Orthorhombic ScIn3O6 from first principles

ScIn3O6 was derived from Sc2O3 (Pnma) by replacing 75% of the Sc by In in an ordered pattern.

Method
We optimised the atoms and lattice with plane-wave r2SCAN in our DFT code, keeping the symmetry. We then ran G0W0@r2SCAN (VASP) on the result. For comparison we relaxed it with PBEsol (our DFT code).

Computing times, on virtual CPUs of a shared AMD EPYC server
Method | k-points | One run
r2SCAN (our DFT code) | 4×8×2 | 1.8 min on 1 CPU
PBEsol (our DFT code) | 4×8×2 | 91 s on 1 CPU
r2SCAN+D3(BJ)-ATM (our DFT code) | 4×8×2 | 62 s on 1 CPU
HSE06 (our DFT code) | 3×6×2 | 1.8 min on 2 CPUs
DSH+SOC (our DFT code) | 2×4×1 | 6.4 min on 2 CPUs
G0W0@r2SCAN (VASP) | 3×5×1 | not given
evGW0@r2SCAN (VASP) | 2×4×1 | not given
One run is the wall time to compute the 20-atom cell from scratch, at fixed geometry with those k-points, plus any analysis of its bands, orbitals and charges, which differs between methods. One run of DSH+SOC (our DFT code) leaves out the run for its permittivity. Semilocal runs correct the energies, forces and stresses of HSE06 (our DFT code) for a coarse k-mesh, and a single run's time leaves them out.

A machine-learned potential finds that this structure, once disturbed, distorts and gains at least 73 meV per atom. The G0W0@r2SCAN gap is rough, as its basis and k-mesh aren't fully converged.

Structure
The crystal is orthorhombic, Pmn21 (No. 31), with a = 3.109 Å, b = 5.674 Å, c = 12.989 Å. Its sites are O 2a (0, 0.768, 0.5888), 2a (0, 0.328, 0.8764), 2a (0, 0.866, 0.2245), 2a (0, 0.346, 0.2649), 2a (0, 0.114, 0.4372), 2a (0, 0.614, 0.0700); In 2a (0, 0.961, 0.8154), 2a (0, 0.993, 0.0643), 2a (0, 0.507, 0.4565); Sc 2a (0, 0.463, 0.7021).

Properties
Band gap (eV): r2SCAN gives 2.06, G0W0@r2SCAN gives 2.74, PBEsol gives 1.42
Formation energy (eV/atom): r2SCAN gives −2.150, PBEsol gives −1.957
Volume per atom (Å³): r2SCAN gives 11.46, PBEsol gives 11.41
Harmonic-mean electron mass (m_e): r2SCAN gives 0.243, PBEsol gives 0.209

In r2SCAN the gap is nearly direct; the valence edge is mainly O p; the conduction edge is mainly In s and O s. The self-consistent evGW0@r2SCAN in the program VASP gives a band gap of 2.78 eV. VdW-DF2 in the program VASP disagrees on the volume per atom, giving 12.88 Å³. The hybrid DSH+SOC in our DFT code disagrees on the band gap, giving 3.66 eV.

Stability
At 0 K, r2SCAN finds it unstable, with imaginary vibration at the zone centre (down to 84i cm⁻¹).